Relaxed structures: Nb2CN

Films of Nb2CN with (11-20) faces were cut to different thicknesses. Each has the bulk's composition, and bare surfaces. The in-plane lattice was held at the bulk's, and all atoms relaxed.

The (11-20) surface of Nb2CN (P-6m2), 4.5 Å film, relaxed in r2SCAN:
24
Lattice="10.9461 0 0 0 5.26 0 0 0 16.019" pbc="T T F"
C 1.391 2.651 6.508
C 9.555 2.651 6.508
Nb 2.744 1.174 6.624
Nb 8.202 1.174 6.624
N 4.142 2.604 6.618
N 6.805 2.604 6.618
Nb 5.473 4.053 6.638
Nb 0 4.15 6.591
C 1.374 0.03 8.009
C 9.572 0.03 8.009
Nb 5.473 1.567 8.009
Nb 0 1.692 8.009
Nb 2.671 3.637 8.009
Nb 8.275 3.637 8.009
N 4.152 5.201 8.009
N 6.794 5.201 8.009
Nb 2.744 1.174 9.395
Nb 8.202 1.174 9.395
N 4.142 2.604 9.401
N 6.805 2.604 9.401
Nb 5.473 4.053 9.381
Nb 0 4.15 9.428
C 1.391 2.651 9.511
C 9.555 2.651 9.511

The (11-20) surface of Nb2CN (P-6m2), 4.5 Å film, relaxed in PBEsol:
24
Lattice="10.8458 0 0 0 5.2294 0 0 0 16.019" pbc="T T F"
C 1.372 2.639 6.516
C 9.474 2.639 6.516
Nb 2.717 1.143 6.632
Nb 8.129 1.143 6.632
N 4.097 2.586 6.619
N 6.748 2.586 6.619
Nb 0 4.161 6.594
Nb 5.423 4.039 6.654
C 1.355 0.033 8.009
C 9.491 0.033 8.009
Nb 5.423 1.556 8.009
Nb 0 1.696 8.009
Nb 2.645 3.608 8.009
Nb 8.201 3.608 8.009
N 4.1 5.174 8.009
N 6.746 5.174 8.009
Nb 2.717 1.143 9.387
Nb 8.129 1.143 9.387
N 4.097 2.586 9.4
N 6.748 2.586 9.4
Nb 5.423 4.039 9.365
Nb 0 4.161 9.425
C 1.372 2.639 9.503
C 9.474 2.639 9.503

The (11-20) surface of Nb2CN (P-6m2), 6.0 Å film, relaxed in r2SCAN:
32
Lattice="10.9461 0 0 0 5.26 0 0 0 17.5285" pbc="T T F"
C 1.385 2.653 6.51
C 9.561 2.653 6.51
Nb 2.707 1.165 6.604
Nb 8.239 1.165 6.604
N 4.131 2.614 6.638
N 6.816 2.614 6.638
Nb 0 4.154 6.557
Nb 5.473 4.076 6.666
C 1.392 0.029 7.917
C 9.554 0.029 7.917
Nb 5.473 1.626 7.993
Nb 0 1.71 7.964
Nb 2.688 3.591 7.978
Nb 8.258 3.591 7.978
N 4.145 5.204 7.957
N 6.801 5.204 7.957
Nb 5.473 4.256 9.535
Nb 2.688 0.961 9.55
Nb 8.258 0.961 9.55
N 4.145 2.574 9.571
N 6.801 2.574 9.571
C 1.392 2.659 9.611
C 9.554 2.659 9.611
Nb 0 4.34 9.564
Nb 5.473 1.446 10.862
Nb 2.707 3.795 10.924
Nb 8.239 3.795 10.924
N 4.131 5.244 10.891
N 6.816 5.244 10.891
C 1.385 0.023 11.019
C 9.561 0.023 11.019
Nb 0 1.524 10.971

The (11-20) surface of Nb2CN (P-6m2), 6.0 Å film, relaxed in PBEsol:
32
Lattice="10.8458 0 0 0 5.2294 0 0 0 17.5285" pbc="T T F"
C 1.36 2.632 6.515
C 9.486 2.632 6.515
Nb 2.688 1.132 6.621
Nb 8.158 1.132 6.621
N 4.087 2.6 6.629
N 6.759 2.6 6.629
Nb 0 4.161 6.56
Nb 5.423 4.068 6.683
C 1.373 0.027 7.942
C 9.473 0.027 7.942
Nb 5.423 1.62 7.989
Nb 0 1.706 7.981
Nb 2.663 3.568 7.978
Nb 8.182 3.568 7.978
N 4.102 5.182 7.975
N 6.744 5.182 7.975
Nb 5.423 4.234 9.539
Nb 0 4.321 9.548
Nb 2.663 0.953 9.55
Nb 8.182 0.953 9.55
C 1.373 2.642 9.586
N 4.102 2.568 9.553
N 6.744 2.568 9.553
C 9.473 2.642 9.586
Nb 5.423 1.453 10.845
Nb 2.688 3.747 10.907
Nb 8.158 3.747 10.907
N 4.087 5.214 10.899
N 6.759 5.214 10.899
C 1.36 0.017 11.014
C 9.486 0.017 11.014
Nb 0 1.546 10.968

The (11-20) surface of Nb2CN (P-6m2), 7.5 Å film, relaxed in r2SCAN:
40
Lattice="10.9461 0 0 0 5.26 0 0 0 19.0379" pbc="T T F"
C 1.405 2.643 6.483
C 9.541 2.643 6.483
Nb 0 4.143 6.527
Nb 2.741 1.158 6.585
Nb 8.205 1.158 6.585
N 4.142 2.625 6.65
N 6.804 2.625 6.65
Nb 5.473 4.098 6.666
C 1.383 0.021 7.896
C 9.563 0.021 7.896
Nb 0 1.725 7.93
Nb 5.473 1.652 8.035
Nb 2.674 3.579 7.995
Nb 8.272 3.579 7.995
N 4.136 5.221 8.011
N 6.81 5.221 8.011
Nb 2.693 0.927 9.519
Nb 8.253 0.927 9.519
N 4.139 2.573 9.519
N 6.807 2.573 9.519
C 1.379 2.652 9.519
C 9.567 2.652 9.519
Nb 5.473 4.319 9.519
Nb 0 4.358 9.519
Nb 5.473 1.652 11.003
Nb 2.674 3.579 11.043
Nb 8.272 3.579 11.043
N 4.136 5.221 11.027
N 6.81 5.221 11.027
C 1.383 0.021 11.142
C 9.563 0.021 11.142
Nb 0 1.725 11.108
N 4.142 2.625 12.388
N 6.804 2.625 12.388
Nb 5.473 4.098 12.372
Nb 2.741 1.158 12.452
Nb 8.205 1.158 12.452
Nb 0 4.143 12.511
C 1.405 2.643 12.555
C 9.541 2.643 12.555

The (11-20) surface of Nb2CN (P-6m2), 7.5 Å film, relaxed in PBEsol:
40
Lattice="10.8458 0 0 0 5.2294 0 0 0 19.0379" pbc="T T F"
C 1.381 2.63 6.484
C 9.465 2.63 6.484
Nb 0 4.163 6.532
Nb 2.715 1.125 6.596
Nb 8.131 1.125 6.596
N 4.099 2.6 6.651
N 6.746 2.6 6.651
Nb 5.423 4.085 6.682
C 1.364 0.026 7.927
C 9.482 0.026 7.927
Nb 5.423 1.636 8.036
Nb 0 1.732 7.954
Nb 2.646 3.552 7.993
Nb 8.2 3.552 7.993
N 4.091 5.186 8.025
N 6.755 5.186 8.025
Nb 2.672 0.917 9.519
Nb 8.174 0.917 9.519
C 1.369 2.644 9.519
N 4.102 2.556 9.519
N 6.744 2.556 9.519
C 9.477 2.644 9.519
Nb 5.423 4.282 9.519
Nb 0 4.365 9.519
Nb 5.423 1.636 11.002
Nb 2.646 3.552 11.045
Nb 8.2 3.552 11.045
N 4.091 5.186 11.013
N 6.755 5.186 11.013
C 1.364 0.026 11.111
C 9.482 0.026 11.111
Nb 0 1.732 11.083
Nb 2.715 1.125 12.442
Nb 8.131 1.125 12.442
N 4.099 2.6 12.387
N 6.746 2.6 12.387
Nb 5.423 4.085 12.356
Nb 0 4.163 12.506
C 1.381 2.63 12.554
C 9.465 2.63 12.554
